Relaxed structures: Ba2Zn3In2

In Ba2Zn3In2, one Zn atom in 12 (4-fold site) was replaced by Al or Ga. All runs used one cell of 28 atoms, in which the atoms and the lattice relaxed.

Ba2Zn3In2 (C2/m), relaxed in r2SCAN:
{"group": "C2/m", "cell": {"a": 12.971, "b": 4.603, "c": 7.214, "beta": 105.2}, "sites": [["Ba", "4i", 0.1747, 0.5, 0.7241], ["In", "4i", 0.1002, 0.5, 0.1871], ["Zn", "2a", 0, 0, 0], ["Zn", "4i", 0.0387, 0, 0.3604]]}

Ba2Zn3In2 (C2/m), relaxed in HSE06:
{"group": "C2/m", "cell": {"a": 12.89, "b": 4.703, "c": 7.349, "beta": 107.55}, "sites": [["Ba", "4i", 0.1735, 0.5, 0.7276], ["In", "4i", 0.1024, 0.5, 0.1917], ["Zn", "2a", 0, 0, 0], ["Zn", "4i", 0.0415, 0, 0.3625]]}

Al substituting for Zn (4-fold site) in Ba2Zn3In2 (C2/m), 1 in 12, relaxed in r2SCAN:
28
Lattice="-1.9273 4.6057 6.9439 -1.9273 -4.6057 6.9439 12.994 0 0.2641" pbc="T T T"
Zn 12.747 0 0.308
In 7.436 0 1.454
Ba 3.663 0 2.05
Al -0.09 0 2.578
Zn 4.763 -2.305 4.557
Zn 4.763 2.305 4.557
Zn 11.226 0 4.692
Ba 0.905 -2.316 5.087
Ba 0.905 2.316 5.087
Ba 7.391 0 5.189
In 10.146 -2.303 5.832
In 3.654 0 5.787
In 10.146 2.303 5.832
Zn 4.674 -2.301 7.056
Zn 4.674 2.301 7.056
Zn 10.823 0 7.243
In -0.98 -2.291 8.243
In -0.98 2.291 8.243
In 5.523 0 8.402
Ba 8.27 -2.307 9.038
Ba 1.772 0 8.98
Ba 8.27 2.307 9.038
Zn -2.072 0 9.494
Zn 4.368 -2.306 9.563
Zn 4.368 2.306 9.563
Zn 9.324 0 11.665
Ba 5.461 0 12.12
In 1.724 0 12.733

Al substituting for Zn (4-fold site) in Ba2Zn3In2 (C2/m), 1 in 12, relaxed in PBEsol:
28
Lattice="-1.957 4.5795 6.8565 -1.957 -4.5795 6.8565 12.702 0 0.1241" pbc="T T T"
Zn 12.376 0 0.187
In 7.301 0 1.353
Ba 3.598 0 1.952
Al -0.051 0 2.576
Zn 4.595 -2.29 4.42
Zn 4.595 2.29 4.42
Zn 10.917 0 4.493
Ba 0.826 -2.312 5.012
Ba 7.156 0 5.032
Ba 0.826 2.312 5.012
In 9.828 -2.287 5.612
In 3.471 0 5.606
In 9.828 2.287 5.612
Zn 4.412 -2.285 6.915
Zn 4.412 2.285 6.915
Zn 10.465 0 7.029
In -1.011 -2.275 8.133
In -1.011 2.275 8.133
In 5.357 0 8.21
Ba 8.01 -2.295 8.806
Ba 1.671 0 8.802
Ba 8.01 2.295 8.806
Zn 4.241 -2.294 9.408
Zn -2.085 0 9.402
Zn 4.241 2.294 9.408
Zn 8.982 0 11.383
Ba 5.199 0 11.875
In 1.531 0 12.475

Al substituting for Zn (4-fold site) in Ba2Zn3In2 (C2/m), 1 in 12, relaxed in HSE06:
28
Lattice="-2.0305 4.6762 7.0105 -2.0305 -4.6762 7.0105 13.0075 0 0.0772" pbc="T T T"
Zn 12.552 0 0.171
In 7.428 0 1.388
Ba 3.619 0 2.002
Al -0.111 0 2.608
Zn 4.63 -2.348 4.458
Zn 4.63 2.348 4.458
Zn 11.163 0 4.55
Ba 0.832 -2.327 5.105
Ba 7.304 0 5.126
Ba 0.832 2.327 5.105
In 10.059 -2.33 5.705
In 10.059 2.33 5.705
In 3.594 0 5.792
Zn 4.824 -2.338 6.971
Zn 4.824 2.338 6.971
Zn 10.621 0 7.155
In -1.108 -2.338 8.314
In -1.108 2.338 8.314
In 5.429 0 8.418
Ba 8.166 -2.349 8.964
Ba 1.642 0 8.998
Ba 8.166 2.349 8.964
Zn 4.217 -2.34 9.507
Zn 4.217 2.34 9.507
Zn -2.168 0 9.624
Zn 9.185 0 11.652
Ba 5.264 0 12.125
In 1.526 0 12.789

Ga substituting for Zn (4-fold site) in Ba2Zn3In2 (C2/m), 1 in 12, relaxed in r2SCAN:
28
Lattice="-1.9198 4.603 6.9282 -1.9198 -4.603 6.9282 12.9785 0 0.2727" pbc="T T T"
Zn 12.719 0 0.359
In 7.426 0 1.457
Ba 3.638 0 2.044
Ga -0.088 0 2.6
Zn 4.751 -2.305 4.541
Zn 4.751 2.305 4.541
Zn 11.209 0 4.682
Ba 0.911 -2.289 5.044
Ba 0.911 2.289 5.044
Ba 7.389 0 5.185
In 10.14 -2.31 5.831
In 3.664 0 5.788
In 10.14 2.31 5.831
Zn 4.7 -2.302 7.037
Zn 4.7 2.302 7.037
Zn 10.772 0 7.238
In -0.975 -2.291 8.216
In -0.975 2.291 8.216
In 5.533 0 8.394
Ba 8.279 -2.316 9.035
Ba 1.776 0 8.963
Ba 8.279 2.316 9.035
Zn 4.368 -2.306 9.541
Zn -2.051 0 9.479
Zn 4.368 2.306 9.541
Zn 9.335 0 11.669
Ba 5.457 0 12.096
In 1.716 0 12.709

Ga substituting for Zn (4-fold site) in Ba2Zn3In2 (C2/m), 1 in 12, relaxed in PBEsol:
28
Lattice="-1.9374 4.5737 6.8447 -1.9374 -4.5737 6.8447 12.6972 0 0.1586" pbc="T T T"
Zn 12.38 0 0.258
In 7.299 0 1.372
Ba 3.575 0 1.963
Ga -0.044 0 2.598
Zn 4.592 -2.289 4.42
Zn 4.592 2.289 4.42
Zn 10.911 0 4.507
Ba 0.842 -2.278 4.977
Ba 7.172 0 5.048
Ba 0.842 2.278 4.977
In 9.841 -2.295 5.64
In 3.502 0 5.633
In 9.841 2.295 5.64
Zn 4.468 -2.286 6.912
Zn 4.468 2.286 6.912
Zn 10.436 0 7.051
In -0.992 -2.274 8.11
In -0.992 2.274 8.11
In 5.386 0 8.223
Ba 8.039 -2.299 8.828
Ba 1.691 0 8.802
Ba 8.039 2.299 8.828
Zn 4.257 -2.293 9.403
Zn -2.045 0 9.389
Zn 4.257 2.293 9.403
Zn 9.023 0 11.414
Ba 5.222 0 11.874
In 1.546 0 12.475

Ga substituting for Zn (4-fold site) in Ba2Zn3In2 (C2/m), 1 in 12, relaxed in HSE06:
28
Lattice="-2.0185 4.6719 6.9974 -2.0185 -4.6719 6.9974 13.0036 0 0.0976" pbc="T T T"
Zn 12.557 0 0.229
In 7.425 0 1.394
Ba 3.602 0 2.004
Ga -0.109 0 2.632
Zn 4.629 -2.346 4.453
Zn 4.629 2.346 4.453
Zn 11.157 0 4.555
Ba 0.844 -2.302 5.071
Ba 7.314 0 5.126
Ba 0.844 2.302 5.071
In 10.069 -2.337 5.719
In 10.069 2.337 5.719
In 3.611 0 5.804
Zn 4.858 -2.337 6.96
Zn 4.858 2.337 6.96
Zn 10.593 0 7.164
In -1.097 -2.335 8.294
In -1.097 2.335 8.294
In 5.444 0 8.415
Ba 8.184 -2.351 8.971
Ba 1.652 0 8.99
Ba 8.184 2.351 8.971
Zn 4.224 -2.339 9.491
Zn 4.224 2.339 9.491
Zn -2.142 0 9.612
Zn 9.21 0 11.664
Ba 5.282 0 12.11
In 1.536 0 12.776
